Relaxed structures: Ga3PAsSb

Films of Ga3PAsSb with (11-20) faces were cut to different thicknesses. Each has the bulk's composition, and bare surfaces. Indices refer to the conventional cell of the ordered crystal (P3m1). The in-plane lattice was held at the bulk's, and all atoms relaxed.

The (11-20) surface of Ga3PAsSb (P3m1), 4.1 Å film, relaxed in PBE (Quantum ESPRESSO):
12
Lattice="10.1018 0 0 0 7.1348 0 0 0 15.0622" pbc="T T F"
Sb 5.759 6.095 6.016
As 9.183 1.428 6.277
P 2.351 3.722 6.5
Ga 6.931 1.039 7.222
Ga 3.393 5.72 7.214
Ga 0.162 3.402 7.304
Ga 3.393 2.153 7.849
Ga 6.931 4.606 7.84
Ga 0.162 6.969 7.759
P 2.351 0.154 8.562
As 9.183 4.995 8.786
Sb 5.759 2.527 9.046

The (11-20) surface of Ga3PAsSb (P3m1), 6.2 Å film, relaxed in PBE (Quantum ESPRESSO):
18
Lattice="10.1018 0 0 0 7.1348 0 0 0 17.1244" pbc="T T F"
Sb 5.854 5.86 6.058
As 9.407 1.168 6.299
P 2.445 3.608 6.452
Ga 6.989 1.012 6.77
Ga 0.159 3.391 6.944
Ga 3.332 5.759 6.952
P 2.384 0.159 8.562
Ga 10.054 0.202 8.562
Sb 5.764 2.544 8.562
Ga 3.06 2.551 8.562
As 9.168 4.954 8.562
Ga 6.639 5.072 8.562
Ga 0.159 3.391 10.18
Ga 3.332 5.759 10.172
Ga 6.989 1.012 10.355
P 2.445 3.608 10.672
As 9.407 1.168 10.825
Sb 5.854 5.86 11.067

The (11-20) surface of Ga3PAsSb (P3m1), 8.2 Å film, relaxed in PBE (Quantum ESPRESSO):
24
Lattice="10.1018 0 0 0 7.1348 0 0 0 19.1866" pbc="T T F"
Sb 5.818 5.886 5.942
As 9.403 1.177 6.281
P 2.479 3.592 6.523
Ga 7.003 0.944 6.835
Ga 0.21 3.343 7.062
Ga 3.379 5.73 7.082
Ga 6.742 4.94 8.3
Ga 10.074 0.121 8.455
Ga 3.129 2.463 8.537
P 2.385 0.113 8.633
Sb 5.814 2.477 8.622
As 9.226 4.889 8.621
As 9.226 1.322 10.566
P 2.385 3.681 10.553
Ga 3.129 6.031 10.65
Sb 5.814 6.044 10.565
Ga 10.074 3.688 10.731
Ga 6.742 1.372 10.886
Ga 3.379 2.162 12.104
Ga 0.21 6.91 12.124
Ga 7.003 4.511 12.351
P 2.479 0.025 12.664
As 9.403 4.745 12.905
Sb 5.818 2.318 13.244
